Relaxed structures: CaSiO3

In CaSiO3, one Si atom in 8 was replaced by Mo or W. All runs used one cell of 40 atoms, in which the atoms and the lattice relaxed.

Mo substituting for Si in CaSiO3 (Pm-3m), 1 in 8, spin-polarized, relaxed in r2SCAN:
{"group": "Pm-3m", "cell": {"a": 7.256}, "sites": [["Ca", "8g", 0.2549, 0.2549, 0.2549], ["Mo", "1a", 0, 0, 0], ["O", "6e", 0, 0, 0.2688], ["O", "6f", 0.252, 0.5, 0.5], ["O", "12h", 0, 0.2533, 0.5], ["Si", "1b", 0.5, 0.5, 0.5], ["Si", "3c", 0, 0.5, 0.5], ["Si", "3d", 0, 0, 0.5]]}

Mo substituting for Si in CaSiO3 (Pm-3m), 1 in 8, spin-polarized, relaxed in PBEsol:
{"group": "Pm-3m", "cell": {"a": 7.251}, "sites": [["Ca", "8g", 0.2547, 0.2547, 0.2547], ["Mo", "1a", 0, 0, 0], ["O", "6e", 0, 0, 0.268], ["O", "6f", 0.2519, 0.5, 0.5], ["O", "12h", 0, 0.253, 0.5], ["Si", "1b", 0.5, 0.5, 0.5], ["Si", "3c", 0, 0.5, 0.5], ["Si", "3d", 0, 0, 0.5]]}

Mo substituting for Si in CaSiO3 (Pm-3m), 1 in 8, spin-polarized, relaxed in r2SCAN+rVV10:
{"group": "Pm-3m", "cell": {"a": 7.241}, "sites": [["Ca", "8g", 0.2547, 0.2547, 0.2547], ["Mo", "1a", 0, 0, 0], ["O", "6e", 0, 0, 0.2687], ["O", "6f", 0.2519, 0.5, 0.5], ["O", "12h", 0, 0.2532, 0.5], ["Si", "1b", 0.5, 0.5, 0.5], ["Si", "3c", 0, 0.5, 0.5], ["Si", "3d", 0, 0, 0.5]]}

W substituting for Si in CaSiO3 (Pm-3m), 1 in 8, spin-polarized, relaxed in r2SCAN:
{"group": "Pm-3m", "cell": {"a": 7.261}, "sites": [["Ca", "8g", 0.2552, 0.2552, 0.2552], ["O", "6e", 0, 0, 0.2694], ["O", "6f", 0.2521, 0.5, 0.5], ["O", "12h", 0, 0.2534, 0.5], ["Si", "1b", 0.5, 0.5, 0.5], ["Si", "3c", 0, 0.5, 0.5], ["Si", "3d", 0, 0, 0.5], ["W", "1a", 0, 0, 0]]}

W substituting for Si in CaSiO3 (Pm-3m), 1 in 8, spin-polarized, relaxed in PBEsol:
{"group": "Pm-3m", "cell": {"a": 7.257}, "sites": [["Ca", "8g", 0.2551, 0.2551, 0.2551], ["O", "6e", 0, 0, 0.2686], ["O", "6f", 0.252, 0.5, 0.5], ["O", "12h", 0, 0.2531, 0.5], ["Si", "1b", 0.5, 0.5, 0.5], ["Si", "3c", 0, 0.5, 0.5], ["Si", "3d", 0, 0, 0.5], ["W", "1a", 0, 0, 0]]}

W substituting for Si in CaSiO3 (Pm-3m), 1 in 8, spin-polarized, relaxed in r2SCAN+rVV10:
{"group": "Pm-3m", "cell": {"a": 7.245}, "sites": [["Ca", "8g", 0.255, 0.255, 0.255], ["O", "6e", 0, 0, 0.2693], ["O", "6f", 0.252, 0.5, 0.5], ["O", "12h", 0, 0.2533, 0.5], ["Si", "1b", 0.5, 0.5, 0.5], ["Si", "3c", 0, 0.5, 0.5], ["Si", "3d", 0, 0, 0.5], ["W", "1a", 0, 0, 0]]}
